Relaxed structures: GaInAs2

One point defect at a time was put into GaInAs2: In vacancy; Ga vacancy; In interstitial. The perfect cell has 28 atoms. Its lattice was held, and the atoms relaxed.

A neutral Ga vacancy in GaInAs2 (R3m), 28-atom cell, relaxed in r2SCAN (VASP):
{"group": "R3", "cell": {"a": 11.018, "c": 20.471}, "sites": [["As", "3a", 0, 0, 0.0115], ["As", "3a", 0, 0, 0.6357], ["As", "9b", 0.0514, 0.8151, 0.301], ["As", "9b", 0.0612, 0.8051, 0.7904], ["As", "9b", 0.145, 0.4335, 0.6301], ["As", "9b", 0.1452, 0.4145, 0.1281], ["Ga", "9b", 0.0488, 0.8062, 0.6704], ["Ga", "9b", 0.1475, 0.4282, 0.0083], ["In", "3a", 0, 0, 0.5057], ["In", "9b", 0.0362, 0.8495, 0.1713], ["In", "9b", 0.1502, 0.4259, 0.4995]]}

A neutral Ga vacancy in GaInAs2 (R3m), 28-atom cell, relaxed in PBEsol (VASP):
{"group": "R3", "cell": {"a": 10.994, "c": 20.427}, "sites": [["As", "3a", 0, 0, 0.3641], ["As", "3a", 0, 0, 0.9866], ["As", "9b", 0.0443, 0.2326, 0.0362], ["As", "9b", 0.0648, 0.2526, 0.5382], ["As", "9b", 0.138, 0.7279, 0.8764], ["As", "9b", 0.1485, 0.7178, 0.3662], ["Ga", "9b", 0.0521, 0.2384, 0.6584], ["Ga", "9b", 0.1396, 0.7159, 0.9967], ["In", "3a", 0, 0, 0.4939], ["In", "9b", 0.0577, 0.2407, 0.167], ["In", "9b", 0.184, 0.7022, 0.496]]}

A neutral In interstitial in GaInAs2 (R3m), 28-atom cell, relaxed in r2SCAN (VASP):
29
Lattice="6.2468 -1.2022 -6.8238 -4.1645 -4.8088 -6.8238 -2.0823 6.011 -6.8238" pbc="T T T"
As -0.152 -0.074 -18.044
As -2.079 -1.245 -14.388
As 2.082 -1.169 -14.321
Ga 2.411 1.235 -13.773
Ga 0.026 -2.277 -13.559
Ga -2.528 0.972 -13.415
In -0.311 2.212 -13.086
As 1.901 1.202 -11.307
As -0.161 -2.467 -11.145
As -2.438 1.045 -10.966
In 1.979 -3.661 -10.348
In 4.011 -0.09 -10.3
In -2.243 -3.746 -10.239
In -0.176 -0.041 -10.249
In -2.271 3.551 -10.239
In 1.937 3.58 -10.21
In -4.48 -0.184 -10.066
As 3.25 -2.909 -8.203
As -2.19 -3.637 -7.601
As 0.006 -0.003 -7.644
As 4.246 0.246 -7.648
As -1.839 3.667 -7.624
Ga -2.054 -1.225 -6.954
Ga 2.212 -0.918 -6.972
Ga 6.165 -1.163 -6.848
Ga 0.08 2.351 -6.838
As -2.185 -1.253 -4.557
As 1.939 -1.345 -4.518
As -0.13 2.311 -4.398
